Relaxed structures: BaCo2P4

In BaCo2P4, one Co atom in 8 was replaced by Fe or Cu. All runs used one cell of 28 atoms, in which the atoms and the lattice relaxed.

Fe substituting for Co in BaCo2P4 (I4/mmm), 1 in 8, relaxed in r2SCAN:
{"group": "I-42m", "cell": {"a": 9.339, "c": 11.009}, "sites": [["Ba", "8i", 0.2484, 0.2484, 0.3746], ["Co", "2b", 0, 0, 0.5], ["Co", "4c", 0, 0.5, 0], ["Co", "4d", 0, 0.5, 0.25], ["Co", "4e", 0, 0, 0.2478], ["Fe", "2a", 0, 0, 0], ["P", "8i", 0.1268, 0.1268, 0.1231], ["P", "8i", 0.1268, 0.1268, 0.6253], ["P", "16j", 0.1259, 0.3726, 0.6249]]}

Fe substituting for Co in BaCo2P4 (I4/mmm), 1 in 8, relaxed in PBEsol:
{"group": "I-42m", "cell": {"a": 9.284, "c": 10.904}, "sites": [["Ba", "8i", 0.2482, 0.2482, 0.3747], ["Co", "2b", 0, 0, 0.5], ["Co", "4c", 0, 0.5, 0], ["Co", "4d", 0, 0.5, 0.25], ["Co", "4e", 0, 0, 0.248], ["Fe", "2a", 0, 0, 0], ["P", "8i", 0.1271, 0.1271, 0.6254], ["P", "8i", 0.1272, 0.1272, 0.1231], ["P", "16j", 0.1263, 0.3723, 0.625]]}

Cu substituting for Co in BaCo2P4 (I4/mmm), 1 in 8, relaxed in r2SCAN:
{"group": "I-42m", "cell": {"a": 9.281, "c": 11.265}, "sites": [["Ba", "8i", 0.2415, 0.2415, 0.8772], ["Co", "2b", 0, 0, 0.5], ["Co", "4c", 0, 0.5, 0], ["Co", "4d", 0, 0.5, 0.25], ["Co", "4e", 0, 0, 0.2645], ["Cu", "2a", 0, 0, 0], ["P", "8i", 0.1275, 0.1275, 0.1383], ["P", "8i", 0.1286, 0.1286, 0.6203], ["P", "16j", 0.1256, 0.3734, 0.126]]}

Cu substituting for Co in BaCo2P4 (I4/mmm), 1 in 8, relaxed in PBEsol:
{"group": "I-42m", "cell": {"a": 9.238, "c": 11.121}, "sites": [["Ba", "8i", 0.2414, 0.2414, 0.8771], ["Co", "2b", 0, 0, 0.5], ["Co", "4c", 0, 0.5, 0], ["Co", "4d", 0, 0.5, 0.25], ["Co", "4e", 0, 0, 0.2632], ["Cu", "2a", 0, 0, 0], ["P", "8i", 0.1277, 0.1277, 0.1382], ["P", "8i", 0.129, 0.129, 0.6202], ["P", "16j", 0.126, 0.373, 0.1258]]}
